Crystal record: HfVW2O10 (Cm)

HfVW2O10 was derived from TiWO5 (Cm; itself made from Nb2O5 by substitution) by replacing Ti by V, then replacing 50% of the V by Hf in an ordered pattern.

Structure relaxed by r2SCAN in the program VASP. Relaxed separately: PBEsol (VASP) and the machine-learned potential PET-OMat-S.

Computing times, on virtual CPUs of a shared Intel Xeon server
Method | k-points | One run
r2SCAN (VASP) | 6×6×5 | not given
r2SCAN (GPAW) | 6×6×5 | 15 min on 8 CPUs
PBEsol (VASP) | 6×6×5 | not given
SCAN+rVV10 (VASP) | 6×6×5 | not given
HSE12 (VASP) | 3×3×3 | not given
HSE06 (VASP) | 3×3×3 | not given
PET-OMat-S | n/a | under 1 s on 1 CPU
PBEsol+DMFT (w2dynamics) | 6×6×6 | not given
One run is the wall time to compute the 14-atom cell from scratch, at fixed geometry with those k-points, plus any analysis of its bands, orbitals and charges, which differs between methods. DMFT's k-points and times are for primitive cells, which can have fewer atoms, and one run covers its bands and all the iterations of its loop.

r2SCAN tends to overstate a metal's moments. r2SCAN often misses the gap of magnetic compounds like this one. The spins were started parallel, and another order may lie lower.

Property | Method and value
Formation energy (eV/atom) | r2SCAN gives −2.628, PBEsol gives −2.485
Spin moment per atom (μB) | r2SCAN gives 0.05, PBEsol gives 0.04
Volume per atom (Å³) | r2SCAN gives 13.33, PBEsol gives 13.24, PET-OMat-S gives 13.99
Bulk modulus (GPa) | PET-OMat-S gives 171

It has no band gap in r2SCAN, and the states at the Fermi level are mainly V d and W d. Dynamical mean-field theory (PBEsol+DMFT in w2dynamics; U = 5.8 eV and J = 0.64 eV on V d; a static U of 8 eV on O p) describes the paramagnet at 600 K. Such results depend on U and J, and some true Mott insulators stay metals. The paramagnet is a Fermi liquid. It has a mass enhancement of 2.4 and unscreened d moments of up to 1.0 μB.

At 0 K, PET-OMat-S finds no imaginary vibration in a supercell of 56 atoms.

data_HfVW2O10
_symmetry_space_group_name_H-M 'Cm'
_symmetry_Int_Tables_number 8
_cell_length_a 7.7
_cell_length_b 7.578
_cell_length_c 6.619
_cell_angle_alpha 90
_cell_angle_beta 104.85
_cell_angle_gamma 90
loop_
_atom_site_label
_atom_site_fract_x
_atom_site_fract_y
_atom_site_fract_z
O1 0.4167 0.2495 0.6934
O2 0.0887 0.2691 0.2906
O3 0.9928 0 0.9765
O4 0.4835 0 0.9916
O5 0.3554 0 0.3859
O6 0.8517 0 0.3848
O7 0.6584 0 0.6537
O8 0.1597 0 0.6476
Hf1 0.0819 0 0.2883
V1 0.5709 0 0.299
W1 0.9142 0 0.6919
W2 0.4205 0 0.7126